Monoclinic Hf3TaS6Se2 from first principles

This crystal was built from Hf3ZrS6Se2 (C2/m; itself made from HfS2 by substitution) by replacing Zr by Ta.

The geometry is from r2SCAN+D3(BJ) (500 eV cutoff) under symmetry constraints. Values from the hybrid HSE06+D3(BJ) and rVV10 follow a separate relaxation.

Computing times, on virtual CPUs of a shared Intel Xeon server
Method | k-points | One run
r2SCAN+D3(BJ) | 5×5×5 | 2.7 min on 1 CPU
rVV10 | 5×5×5 | 2.1 min on 1 CPU
r2SCAN+D3(BJ)-ATM | 5×5×5 | 2.3 min on 2 CPUs
HSE06+D3(BJ) | 5×5×5 | 98 s on 8 CPUs
One run is the wall time to compute the 12-atom cell from scratch, at fixed geometry with those k-points, plus any analysis of its bands, orbitals and charges, which differs between methods.

The formation energy's elemental references include the S8 molecule. HSE06+D3(BJ): In tests on layered crystals, this functional made a layer's own lattice about 1% too small, and put the layers about 3% too close. HSE06+D3(BJ) tends to make a metal's bands too wide and its moments too large, so a GGA is often nearer to measurement. The density of states is a broadened average over interpolated bands, and can be 20% or more from the value at the Fermi level itself.

data_Hf3TaS6Se2
_symmetry_space_group_name_H-M 'C2/m'
_symmetry_Int_Tables_number 12
_cell_length_a 11.965
_cell_length_b 7.159
_cell_length_c 6.213
_cell_angle_alpha 90
_cell_angle_beta 90
_cell_angle_gamma 90
loop_
_atom_site_label
_atom_site_fract_x
_atom_site_fract_y
_atom_site_fract_z
S1 0.1203 0.2571 0.1633
S2 0.1228 0 0.6679
Se1 0.3642 0 0.3263
Ta1 0 0.5 0
Hf1 0 0 0
Hf2 0 0.2467 0.5

Property | Method and value
Formation energy (eV/atom) | r2SCAN+D3(BJ) gives −1.615, HSE06+D3(BJ) gives −1.594, rVV10 gives −1.425
Volume per atom (Å³) | r2SCAN+D3(BJ) gives 22.17, HSE06+D3(BJ) gives 20.85, rVV10 gives 22.67
Density of states within 0.4 eV of E_F (states/eV per atom) | r2SCAN+D3(BJ) gives 0.34, HSE06+D3(BJ) gives 0.28, rVV10 gives 0.36
Highest phonon at Γ (cm⁻¹) | r2SCAN+D3(BJ) gives 336, rVV10 gives 319

It has no band gap in r2SCAN+D3(BJ), and the states at the Fermi level are mainly Ta d and Hf d. It has none in HSE06+D3(BJ) either.

At 0 K, r2SCAN+D3(BJ) finds no imaginary vibration at the zone centre.